Relaxed structures: Zr2Zn3Ga

In Zr2Zn3Ga, every Zn atom was replaced by Li, Al, Cu or Cd. Each began in the structure of Zr2Zn3Ga, and the atoms and the lattice relaxed within its symmetry.

Zr2Zn3Ga (Fmmm), relaxed in PBEsol (VASP):
{"group": "Fmmm", "cell": {"a": 6.417, "b": 8.495, "c": 14.704}, "sites": [["Ga", "8i", 0, 0, 0.3337], ["Zn", "8i", 0, 0, 0.1659], ["Zn", "16m", 0, 0.2489, 0.0829], ["Zr", "8f", 0.25, 0.25, 0.25], ["Zr", "8g", 0.2482, 0, 0]]}

Zr2Li3Ga (Fmmm), relaxed in PBEsol (VASP):
{"group": "Fmmm", "cell": {"a": 5.537, "b": 9.214, "c": 16.209}, "sites": [["Ga", "8i", 0, 0, 0.3362], ["Li", "8i", 0, 0, 0.1684], ["Li", "16m", 0, 0.2473, 0.4158], ["Zr", "8f", 0.25, 0.25, 0.25], ["Zr", "8g", 0.241, 0, 0.5]]}

Zr2Al3Ga (Fmmm), unstable to distortion according to a learned potential, relaxed in PBEsol (VASP):
{"group": "Fmmm", "cell": {"a": 6.419, "b": 8.694, "c": 15.042}, "sites": [["Al", "8i", 0, 0, 0.1674], ["Al", "16m", 0, 0.2489, 0.416], ["Ga", "8i", 0, 0, 0.3329], ["Zr", "8f", 0.25, 0.25, 0.25], ["Zr", "8g", 0.2496, 0, 0]]}

Zr2Cu3Ga (Fmmm), relaxed in PBEsol (VASP):
{"group": "Fmmm", "cell": {"a": 5.682, "b": 8.634, "c": 14.944}, "sites": [["Cu", "8i", 0, 0, 0.1666], ["Cu", "16m", 0, 0.2496, 0.4169], ["Ga", "8i", 0, 0, 0.3338], ["Zr", "8f", 0.25, 0.25, 0.25], ["Zr", "8g", 0.2433, 0, 0]]}

Zr2Cd3Ga (Fmmm), relaxed in PBEsol (VASP):
{"group": "Fmmm", "cell": {"a": 6.375, "b": 9.275, "c": 16.053}, "sites": [["Cd", "8i", 0, 0, 0.1692], ["Cd", "16m", 0, 0.2465, 0.4154], ["Ga", "8i", 0, 0, 0.3337], ["Zr", "8f", 0.25, 0.25, 0.25], ["Zr", "8g", 0.2491, 0, 0.5]]}

Zr2Cu3Ga (Fmmm), held on the lattice of Zr2Zn3Ga, relaxed in r2SCAN (VASP):
{"group": "Fmmm", "cell": {"a": 6.487, "b": 8.544, "c": 14.785}, "sites": [["Cu", "8i", 0, 0, 0.1659], ["Cu", "16m", 0, 0.2497, 0.417], ["Ga", "8i", 0, 0, 0.3337], ["Zr", "8f", 0.25, 0.25, 0.25], ["Zr", "8g", 0.2419, 0, 0]]}

Zr2Cu3Ga (Fmmm), held on the lattice of Zr2Zn3Ga, relaxed in PBEsol (VASP):
{"group": "Fmmm", "cell": {"a": 6.417, "b": 8.495, "c": 14.704}, "sites": [["Cu", "8i", 0, 0, 0.1661], ["Cu", "16m", 0, 0.2498, 0.4169], ["Ga", "8i", 0, 0, 0.3337], ["Zr", "8f", 0.25, 0.25, 0.25], ["Zr", "8g", 0.2418, 0, 0]]}
